Relaxed structures: La3Au3SbAs2H3

In La3Au3SbAs2H3, every As atom was replaced by P or Bi. Each began in the structure of La3Au3SbAs2H3, and the atoms and the lattice relaxed within its symmetry.

La3Au3SbAs2H3 (R3), relaxed in LDA (VASP):
{"group": "R3", "cell": {"a": 7.579, "c": 13.303}, "sites": [["As", "3a", 0, 0, 0.1325], ["As", "3a", 0, 0, 0.4597], ["Au", "9b", 0.0194, 0.6832, 0.1813], ["H", "9b", 0.0086, 0.6689, 0.3146], ["La", "9b", 0.0038, 0.3446, 0.6621], ["Sb", "3a", 0, 0, 0.8069]]}

La3Au3SbAs2H3 (R3), relaxed in vdW-DF2 (VASP):
{"group": "R3", "cell": {"a": 7.955, "c": 14.474}, "sites": [["As", "3a", 0, 0, 0.4584], ["As", "3a", 0, 0, 0.783], ["Au", "9b", 0.029, 0.6903, 0.5217], ["H", "9b", 0.0099, 0.6674, 0.6449], ["La", "9b", 0.0075, 0.3488, 0.9978], ["Sb", "3a", 0, 0, 0.1386]]}

La3Au3SbP2H3 (R3), relaxed in PBEsol (our DFT code):
{"group": "R3", "cell": {"a": 7.468, "c": 13.527}, "sites": [["Au", "9b", 0.0333, 0.6966, 0.5113], ["H", "9b", 0.0135, 0.6699, 0.6442], ["La", "9b", 0.0057, 0.3496, 0.9993], ["P", "3a", 0, 0, 0.4689], ["P", "3a", 0, 0, 0.7931], ["Sb", "3a", 0, 0, 0.1467]]}

La3Au3SbP2H3 (R3), relaxed in r2SCAN (our DFT code):
{"group": "R3", "cell": {"a": 7.532, "c": 13.873}, "sites": [["Au", "9b", 0.0374, 0.7003, 0.5125], ["H", "9b", 0.0142, 0.6699, 0.6416], ["La", "9b", 0.0064, 0.3508, 0.0005], ["P", "3a", 0, 0, 0.4688], ["P", "3a", 0, 0, 0.7927], ["Sb", "3a", 0, 0, 0.1481]]}

La3Au3SbP2H3 (R3), relaxed in LDA (VASP):
{"group": "R3", "cell": {"a": 7.432, "c": 13.381}, "sites": [["Au", "9b", 0.0324, 0.6956, 0.1776], ["H", "9b", 0.0124, 0.6693, 0.3118], ["La", "9b", 0.0053, 0.3489, 0.6651], ["P", "3a", 0, 0, 0.136], ["P", "3a", 0, 0, 0.4604], ["Sb", "3a", 0, 0, 0.8129]]}

La3Au3SbP2H3 (R3), relaxed in vdW-DF2 (VASP):
{"group": "R3", "cell": {"a": 7.798, "c": 14.474}, "sites": [["Au", "9b", 0.0483, 0.7098, 0.5165], ["H", "9b", 0.0146, 0.6668, 0.6418], ["La", "9b", 0.0099, 0.3543, 0.002], ["P", "3a", 0, 0, 0.4619], ["P", "3a", 0, 0, 0.7838], ["Sb", "3a", 0, 0, 0.1465]]}

La3Au3Bi2SbH3 (R3), relaxed in PBEsol (our DFT code):
{"group": "R3", "cell": {"a": 7.969, "c": 13.67}, "sites": [["Au", "9b", 0.0024, 0.679, 0.8579], ["Bi", "3a", 0, 0, 0.1282], ["Bi", "3a", 0, 0, 0.4646], ["H", "9b", 0.0009, 0.6694, 0.3182], ["La", "9b", 0.0072, 0.3378, 0.3186], ["Sb", "3a", 0, 0, 0.796]]}

La3Au3Bi2SbH3 (R3), relaxed in r2SCAN (our DFT code):
{"group": "R3", "cell": {"a": 8.02, "c": 14.121}, "sites": [["Au", "9b", 0.0027, 0.6815, 0.8601], ["Bi", "3a", 0, 0, 0.1292], ["Bi", "3a", 0, 0, 0.4656], ["H", "9b", 0.0019, 0.6638, 0.9819], ["La", "9b", 0.0073, 0.3374, 0.3188], ["Sb", "3a", 0, 0, 0.7958]]}

La3Au3Bi2SbH3 (R3), relaxed in LDA (VASP):
{"group": "R3", "cell": {"a": 7.917, "c": 13.532}, "sites": [["Au", "9b", 0.0023, 0.6786, 0.1909], ["Bi", "3a", 0, 0, 0.4614], ["Bi", "3a", 0, 0, 0.7975], ["H", "9b", 0.0008, 0.6691, 0.6523], ["La", "9b", 0.0067, 0.3375, 0.6518], ["Sb", "3a", 0, 0, 0.1291]]}

La3Au3Bi2SbH3 (R3), relaxed in vdW-DF2 (VASP):
{"group": "R3", "cell": {"a": 8.314, "c": 14.811}, "sites": [["Au", "9b", 0.0053, 0.6922, 0.1991], ["Bi", "3a", 0, 0, 0.4588], ["Bi", "3a", 0, 0, 0.7967], ["H", "9b", 0.0006, 0.6502, 0.3157], ["La", "9b", 0.0089, 0.3362, 0.6503], ["Sb", "3a", 0, 0, 0.1224]]}

La3Au3SbP2H3 (R3), held on the lattice of La3Au3SbAs2H3, relaxed in HSE06 (our DFT code):
{"group": "R3", "cell": {"a": 7.656, "c": 13.779}, "sites": [["Au", "9b", 0.0385, 0.7007, 0.1797], ["H", "9b", 0.0128, 0.6696, 0.3092], ["La", "9b", 0.0073, 0.3527, 0.6669], ["P", "3a", 0, 0, 0.1341], ["P", "3a", 0, 0, 0.4577], ["Sb", "3a", 0, 0, 0.814]]}

La3Au3SbP2H3 (R3), held on the lattice of La3Au3SbAs2H3, relaxed in PBEsol (our DFT code):
{"group": "R3", "cell": {"a": 7.621, "c": 13.436}, "sites": [["Au", "9b", 0.0354, 0.6981, 0.5115], ["H", "9b", 0.0107, 0.6681, 0.6448], ["La", "9b", 0.0061, 0.3507, 0.9983], ["P", "3a", 0, 0, 0.4694], ["P", "3a", 0, 0, 0.7935], ["Sb", "3a", 0, 0, 0.1463]]}

La3Au3SbP2H3 (R3), held on the lattice of La3Au3SbAs2H3, relaxed in r2SCAN (our DFT code):
{"group": "R3", "cell": {"a": 7.676, "c": 13.821}, "sites": [["Au", "9b", 0.0412, 0.7037, 0.1798], ["H", "9b", 0.0113, 0.6677, 0.3084], ["La", "9b", 0.0074, 0.3524, 0.6665], ["P", "3a", 0, 0, 0.1355], ["P", "3a", 0, 0, 0.4592], ["Sb", "3a", 0, 0, 0.8143]]}

La3Au3SbP2H3 (R3), held on the lattice of La3Au3SbAs2H3, relaxed in LDA (VASP):
{"group": "R3", "cell": {"a": 7.579, "c": 13.304}, "sites": [["Au", "9b", 0.0342, 0.6971, 0.1778], ["H", "9b", 0.01, 0.6676, 0.3123], ["La", "9b", 0.0056, 0.3499, 0.6643], ["P", "3a", 0, 0, 0.1364], ["P", "3a", 0, 0, 0.4607], ["Sb", "3a", 0, 0, 0.8127]]}

La3Au3SbP2H3 (R3), held on the lattice of La3Au3SbAs2H3, relaxed in vdW-DF2 (VASP):
{"group": "R3", "cell": {"a": 7.962, "c": 14.462}, "sites": [["Au", "9b", 0.0582, 0.7177, 0.1846], ["H", "9b", 0.0055, 0.6606, 0.3076], ["La", "9b", 0.0104, 0.3197, 0.0014], ["P", "3a", 0, 0, 0.1293], ["P", "3a", 0, 0, 0.4506], ["Sb", "3a", 0, 0, 0.8122]]}
